Orthorhombic Mn2Ru3 from first principles

This crystal was derived from Mn2Fe3 (Immm; itself made from Fe by substitution) by replacing Fe by Ru.

The geometry is from PBE (our DFT code, 420 eV cutoff) under symmetry constraints. Values from the machine-learned potential MACE-MPA-0 follow a separate relaxation.

Computing times, on virtual CPUs of a shared Intel Xeon (Granite Rapids) server
Method | k-points | One run
PBE (our DFT code) | 15×15×15 | 2 min on 8 CPUs
r2SCAN (VASP) | 15×15×15 | not given
MACE-MPA-0 | n/a | under 1 s on 1 CPU
One run is the wall time to compute the 5-atom cell from scratch, at fixed geometry with those k-points, plus any analysis of its bands, orbitals and charges, which differs between methods.

The density of states is a broadened average over interpolated bands, and can be 20% or more from the value at the Fermi level itself. The formation energy's elemental references include antiferromagnetic fcc Mn. Bulk Mn2Ru3 was computed with parallel spins. At its relaxed geometry under PBE, the lower of two antiparallel starts ends about 95 meV per magnetic atom lower, so the moment, gap and stability given are not the ground state's.

The crystal is orthorhombic (Immm). Its primitive cell in JSON:
{"lattice_angstrom": [[-2.6577, 0.0, 0.0], [0.0, 3.6927, 0.0], [1.3288, -1.8464, -6.628]], "species": ["Mn", "Mn", "Ru", "Ru", "Ru"], "fractional": [[0.902, 0.902, 0.804], [0.098, 0.098, 0.196], [0.299, 0.299, 0.5981], [0.701, 0.701, 0.4019], [0.5, 0.5, 0.0]]}

Property | PBE | MACE-MPA-0
Formation energy (eV/atom) | 0.085 | 0.050
Spin moment per atom (μB) | 0.65 | n/a
Volume per atom (Å³) | 13.01 | 13.23
Bulk modulus (GPa) | n/a | 201
Density of states at E_F (states/eV per atom) | 1.14 | n/a

It has no band gap in PBE, and the states at the Fermi level are mainly Ru d and Mn d.

At 0 K, MACE-MPA-0 finds no imaginary vibration in a supercell of 40 atoms. In PBE it is unstable against its elements.